Relaxed structures: Ga5AlP2Sb4

In Ga5AlP2Sb4, one Al atom in 4 was replaced by Cd or In. All runs used one cell of 48 atoms, in which the atoms and the lattice relaxed.

Ga5AlP2Sb4 (P3m1), relaxed in PBEsol:
{"group": "P3m1", "cell": {"a": 4.177, "c": 20.463}, "sites": [["Al", "1b", "1/3", "2/3", 0.3335], ["Ga", "1a", 0, 0, 0.5111], ["Ga", "1a", 0, 0, 0.9803], ["Ga", "1b", "1/3", "2/3", 0.8333], ["Ga", "1c", "2/3", "1/3", 0.1565], ["Ga", "1c", "2/3", "1/3", 0.6868], ["P", "1b", "1/3", "2/3", 0.9491], ["P", "1c", "2/3", "1/3", 0.8014], ["Sb", "1a", 0, 0, 0.1101], ["Sb", "1a", 0, 0, 0.6391], ["Sb", "1b", "1/3", "2/3", 0.4635], ["Sb", "1c", "2/3", "1/3", 0.2853]]}

Cd substituting for Al in Ga5AlP2Sb4 (P3m1), 1 in 4, spin-polarized, relaxed in r2SCAN:
{"group": "P3m1", "cell": {"a": 8.37, "c": 20.665}, "sites": [["Al", "3d", 0.0011, 0.5005, 0.6669], ["Cd", "1a", 0, 0, 0.6604], ["Ga", "1a", 0, 0, 0.1661], ["Ga", "1b", "1/3", "2/3", 0.0208], ["Ga", "1b", "1/3", "2/3", 0.4896], ["Ga", "1c", "2/3", "1/3", 0.311], ["Ga", "1c", "2/3", "1/3", 0.8433], ["Ga", "3d", 0.0002, 0.5001, 0.1659], ["Ga", "3d", 0.1668, 0.3336, 0.3137], ["Ga", "3d", 0.168, 0.3359, 0.8447], ["Ga", "3d", 0.3336, 0.1668, 0.0194], ["Ga", "3d", 0.3358, 0.1679, 0.487], ["P", "1a", 0, 0, 0.0512], ["P", "1c", "2/3", "1/3", 0.1978], ["P", "3d", 0.0001, 0.5001, 0.0514], ["P", "3d", 0.1668, 0.3337, 0.1995], ["Sb", "1a", 0, 0, 0.5294], ["Sb", "1b", "1/3", "2/3", 0.3617], ["Sb", "1b", "1/3", "2/3", 0.893], ["Sb", "1c", "2/3", "1/3", 0.715], ["Sb", "3d", 0.17, 0.34, 0.7181], ["Sb", "3d", 0.3336, 0.1668, 0.8903], ["Sb", "3d", 0.3363, 0.1681, 0.3598], ["Sb", "3d", 0.5003, 0.0006, 0.537]]}

Cd substituting for Al in Ga5AlP2Sb4 (P3m1), 1 in 4, spin-polarized, relaxed in PBEsol:
{"group": "P3m1", "cell": {"a": 8.336, "c": 20.622}, "sites": [["Al", "3d", 0.0015, 0.5008, 0.6668], ["Cd", "1a", 0, 0, 0.6604], ["Ga", "1a", 0, 0, 0.1667], ["Ga", "1b", "1/3", "2/3", 0.0214], ["Ga", "1b", "1/3", "2/3", 0.4891], ["Ga", "1c", "2/3", "1/3", 0.3099], ["Ga", "1c", "2/3", "1/3", 0.8434], ["Ga", "3d", 0.0003, 0.5001, 0.1664], ["Ga", "3d", 0.1668, 0.3335, 0.3127], ["Ga", "3d", 0.1679, 0.3357, 0.8448], ["Ga", "3d", 0.3336, 0.1668, 0.0201], ["Ga", "3d", 0.3358, 0.1679, 0.4866], ["P", "1a", 0, 0, 0.0515], ["P", "1c", "2/3", "1/3", 0.1969], ["P", "3d", 0.0001, 0.5001, 0.0516], ["P", "3d", 0.1668, 0.3337, 0.1988], ["Sb", "1a", 0, 0, 0.5297], ["Sb", "1b", "1/3", "2/3", 0.3615], ["Sb", "1b", "1/3", "2/3", 0.8934], ["Sb", "1c", "2/3", "1/3", 0.7153], ["Sb", "3d", 0.1693, 0.3386, 0.7183], ["Sb", "3d", 0.3337, 0.1669, 0.8909], ["Sb", "3d", 0.3364, 0.1682, 0.3596], ["Sb", "3d", 0.5003, 0.0006, 0.5369]]}

In substituting for Al in Ga5AlP2Sb4 (P3m1), 1 in 4, relaxed in r2SCAN:
{"group": "P3m1", "cell": {"a": 8.404, "c": 20.579}, "sites": [["Al", "3d", 0.5001, 0.0003, 0.6668], ["Ga", "1a", 0, 0, 0.1663], ["Ga", "1b", "1/3", "2/3", 0.0203], ["Ga", "1b", "1/3", "2/3", 0.4892], ["Ga", "1c", "2/3", "1/3", 0.3122], ["Ga", "1c", "2/3", "1/3", 0.8434], ["Ga", "3d", 0.0001, 0.5001, 0.1662], ["Ga", "3d", 0.1668, 0.3335, 0.314], ["Ga", "3d", 0.1673, 0.3346, 0.845], ["Ga", "3d", 0.3335, 0.1668, 0.0194], ["Ga", "3d", 0.3375, 0.1688, 0.4877], ["In", "1a", 0, 0, 0.6639], ["P", "1a", 0, 0, 0.051], ["P", "1c", "2/3", "1/3", 0.1982], ["P", "3d", 0.0001, 0.5, 0.0512], ["P", "3d", 0.1667, 0.3335, 0.1994], ["Sb", "1a", 0, 0, 0.5291], ["Sb", "1b", "1/3", "2/3", 0.3611], ["Sb", "1b", "1/3", "2/3", 0.8916], ["Sb", "1c", "2/3", "1/3", 0.7145], ["Sb", "3d", 0.0003, 0.5002, 0.5367], ["Sb", "3d", 0.1721, 0.3443, 0.7169], ["Sb", "3d", 0.3338, 0.1669, 0.8898], ["Sb", "3d", 0.3353, 0.1676, 0.3599]]}

In substituting for Al in Ga5AlP2Sb4 (P3m1), 1 in 4, relaxed in PBEsol:
{"group": "P3m1", "cell": {"a": 8.372, "c": 20.529}, "sites": [["Al", "3d", 0.5003, 0.0005, 0.6664], ["Ga", "1a", 0, 0, 0.1669], ["Ga", "1b", "1/3", "2/3", 0.0211], ["Ga", "1b", "1/3", "2/3", 0.4885], ["Ga", "1c", "2/3", "1/3", 0.3114], ["Ga", "1c", "2/3", "1/3", 0.8437], ["Ga", "3d", 0.0002, 0.5001, 0.1668], ["Ga", "3d", 0.1667, 0.3335, 0.3132], ["Ga", "3d", 0.1673, 0.3346, 0.8453], ["Ga", "3d", 0.3335, 0.1667, 0.0202], ["Ga", "3d", 0.3376, 0.1688, 0.4872], ["In", "1a", 0, 0, 0.6637], ["P", "1a", 0, 0, 0.0513], ["P", "1c", "2/3", "1/3", 0.1976], ["P", "3d", 0, 0.5, 0.0514], ["P", "3d", 0.1667, 0.3335, 0.1988], ["Sb", "1a", 0, 0, 0.5292], ["Sb", "1b", "1/3", "2/3", 0.3607], ["Sb", "1b", "1/3", "2/3", 0.8923], ["Sb", "1c", "2/3", "1/3", 0.7149], ["Sb", "3d", 0.0004, 0.5002, 0.5364], ["Sb", "3d", 0.1721, 0.3443, 0.7172], ["Sb", "3d", 0.3338, 0.1669, 0.8905], ["Sb", "3d", 0.3352, 0.1676, 0.3596]]}
